Relaxed structures: Hf2ZrCN2

A uniaxial stress strained Hf2ZrCN2 along [0001]. Positive strain is tensile. Indices refer to the conventional cell of the ordered crystal (P-3m1). The atoms and the rest of the lattice relaxed, so that the only stress is the imposed one.

Hf2ZrCN2 (P-3m1), +1% uniaxial strain along [0001], relaxed in PBEsol (VASP):
{"group": "P-3m1", "cell": {"a": 3.211, "c": 7.963}, "sites": [["C", "1b", 0, 0, 0.5], ["Hf", "2d", "1/3", "2/3", 0.665], ["N", "2d", "1/3", "2/3", 0.1685], ["Zr", "1a", 0, 0, 0]]}

Hf2ZrCN2 (P-3m1), +2% uniaxial strain along [0001], relaxed in PBEsol (VASP):
{"group": "P-3m1", "cell": {"a": 3.203, "c": 8.041}, "sites": [["C", "1b", 0, 0, 0.5], ["Hf", "2d", "1/3", "2/3", 0.6649], ["N", "2d", "1/3", "2/3", 0.169], ["Zr", "1a", 0, 0, 0]]}

Hf2ZrCN2 (P-3m1), +3% uniaxial strain along [0001], relaxed in PBEsol (VASP):
{"group": "P-3m1", "cell": {"a": 3.196, "c": 8.12}, "sites": [["C", "1b", 0, 0, 0.5], ["Hf", "2d", "1/3", "2/3", 0.6648], ["N", "2d", "1/3", "2/3", 0.1694], ["Zr", "1a", 0, 0, 0]]}

Hf2ZrCN2 (P-3m1), +3% uniaxial strain along [0001], relaxed in r2SCAN (VASP):
{"group": "P-3m1", "cell": {"a": 3.215, "c": 8.172}, "sites": [["C", "1b", 0, 0, 0.5], ["Hf", "2d", "1/3", "2/3", 0.6641], ["N", "2d", "1/3", "2/3", 0.1701], ["Zr", "1a", 0, 0, 0]]}

Hf2ZrCN2 (P-3m1), +3% uniaxial strain along [0001], other dimensions held, relaxed in PBEsol (VASP):
{"group": "P-3m1", "cell": {"a": 3.22, "c": 8.12}, "sites": [["C", "1b", 0, 0, 0.5], ["Hf", "2d", "1/3", "2/3", 0.6647], ["N", "2d", "1/3", "2/3", 0.1692], ["Zr", "1a", 0, 0, 0]]}
